Relaxed structures: MoN

Shear strain was applied to MoN between [0001] and [11-20]. The strain is the decrease of the right angle between them, in hundredths of a radian. Only the atoms relaxed in the strained cells.

MoN (P63/mmc), relaxed in HSE12:
{"group": "P6_3/mmc", "cell": {"a": 2.818, "c": 11.309}, "sites": [["Mo", "2a", 0, 0, 0], ["Mo", "2b", 0, 0, 0.25], ["N", "4f", "1/3", "2/3", 0.1312]]}

MoN (P63/mmc), +1.5% shear strain between [0001] and [11-20], relaxed in r2SCAN:
{"group": "C2/c", "cell": {"a": 2.846, "b": 4.93, "c": 11.39, "beta": 90.86}, "sites": [["Mo", "4a", 0, 0, 0], ["Mo", "4e", 0, 0, 0.25], ["N", "8f", 0.0001, 0.3332, 0.8701]]}

MoN (P63/mmc), +1.5% shear strain between [0001] and [11-20], relaxed in PBEsol:
{"group": "C2/c", "cell": {"a": 2.832, "b": 4.906, "c": 11.297, "beta": 90.86}, "sites": [["Mo", "4a", 0, 0, 0], ["Mo", "4e", 0, 0, 0.25], ["N", "8f", 0.0003, 0.3332, 0.629]]}

MoN (P63/mmc), +1.5% shear strain between [0001] and [11-20], relaxed in r2SCAN+SOC:
{"group": "C2/c", "cell": {"a": 2.846, "b": 4.93, "c": 11.389, "beta": 90.86}, "sites": [["Mo", "4a", 0, 0, 0], ["Mo", "4e", 0, 0, 0.25], ["N", "8f", 0, 0.3332, 0.8701]]}

MoN (P63/mmc), +1.5% shear strain between [0001] and [11-20], relaxed in HSE06:
{"group": "C2/c", "cell": {"a": 2.824, "b": 4.892, "c": 11.313, "beta": 90.86}, "sites": [["Mo", "4a", 0, 0, 0], ["Mo", "4e", 0, 0.0001, 0.25], ["N", "8f", 0.0004, 0.3332, 0.8693]]}

MoN (P63/mmc), +1.5% shear strain between [0001] and [11-20], relaxed in HSE12:
{"group": "C2/c", "cell": {"a": 2.818, "b": 4.881, "c": 11.309, "beta": 90.86}, "sites": [["Mo", "4a", 0, 0, 0], ["Mo", "4e", 0, 0.0001, 0.25], ["N", "8f", 0.0006, 0.3332, 0.8688]]}

MoN (P63/mmc), +3% shear strain between [0001] and [11-20], relaxed in r2SCAN:
{"group": "C2/c", "cell": {"a": 2.846, "b": 4.93, "c": 11.391, "beta": 91.72}, "sites": [["Mo", "4a", 0, 0, 0], ["Mo", "4e", 0, 0.0001, 0.25], ["N", "8f", 0.0001, 0.3329, 0.8701]]}

MoN (P63/mmc), +3% shear strain between [0001] and [11-20], relaxed in PBEsol:
{"group": "C2/c", "cell": {"a": 2.833, "b": 4.906, "c": 11.298, "beta": 91.72}, "sites": [["Mo", "4a", 0, 0, 0], ["Mo", "4e", 0, 0.0001, 0.25], ["N", "8f", 0.0006, 0.3329, 0.629]]}

MoN (P63/mmc), +3% shear strain between [0001] and [11-20], relaxed in r2SCAN+SOC:
{"group": "C2/c", "cell": {"a": 2.847, "b": 4.93, "c": 11.39, "beta": 91.72}, "sites": [["Mo", "4a", 0, 0, 0], ["Mo", "4e", 0, 0.0001, 0.25], ["N", "8f", 0.0001, 0.3329, 0.8701]]}

MoN (P63/mmc), +3% shear strain between [0001] and [11-20], relaxed in HSE06:
{"group": "C2/c", "cell": {"a": 2.825, "b": 4.892, "c": 11.314, "beta": 91.72}, "sites": [["Mo", "4a", 0, 0, 0], ["Mo", "4e", 0, 0.0002, 0.25], ["N", "8f", 0.0008, 0.3328, 0.8693]]}

MoN (P63/mmc), +3% shear strain between [0001] and [11-20], relaxed in HSE12:
{"group": "C2/c", "cell": {"a": 2.818, "b": 4.881, "c": 11.31, "beta": 91.72}, "sites": [["Mo", "4a", 0, 0, 0], ["Mo", "4e", 0, 0.0003, 0.25], ["N", "8f", 0.0012, 0.3328, 0.8688]]}

MoN (P63/mmc), +4.5% shear strain between [0001] and [11-20], relaxed in r2SCAN:
{"group": "C2/c", "cell": {"a": 2.847, "b": 4.93, "c": 11.392, "beta": 92.58}, "sites": [["Mo", "4a", 0, 0, 0], ["Mo", "4e", 0, 0.0003, 0.25], ["N", "8f", 0.0002, 0.3324, 0.8701]]}

MoN (P63/mmc), +4.5% shear strain between [0001] and [11-20], relaxed in PBEsol:
{"group": "C2/c", "cell": {"a": 2.833, "b": 4.906, "c": 11.3, "beta": 92.58}, "sites": [["Mo", "4a", 0, 0, 0], ["Mo", "4e", 0, 0.0002, 0.25], ["N", "8f", 0.0009, 0.3323, 0.629]]}

MoN (P63/mmc), +4.5% shear strain between [0001] and [11-20], relaxed in r2SCAN+SOC:
{"group": "C2/c", "cell": {"a": 2.847, "b": 4.93, "c": 11.392, "beta": 92.58}, "sites": [["Mo", "4a", 0, 0, 0], ["Mo", "4e", 0, 0.0003, 0.25], ["N", "8f", 0.0002, 0.3324, 0.8701]]}

MoN (P63/mmc), +4.5% shear strain between [0001] and [11-20], relaxed in HSE06:
{"group": "C2/c", "cell": {"a": 2.825, "b": 4.892, "c": 11.316, "beta": 92.58}, "sites": [["Mo", "4a", 0, 0, 0], ["Mo", "4e", 0, 0.0005, 0.25], ["N", "8f", 0.0012, 0.3322, 0.8693]]}

MoN (P63/mmc), +4.5% shear strain between [0001] and [11-20], relaxed in HSE12:
{"group": "C2/c", "cell": {"a": 2.819, "b": 4.881, "c": 11.311, "beta": 92.58}, "sites": [["Mo", "4a", 0, 0, 0], ["Mo", "4e", 0, 0.0006, 0.25], ["N", "8f", 0.0017, 0.3322, 0.8688]]}
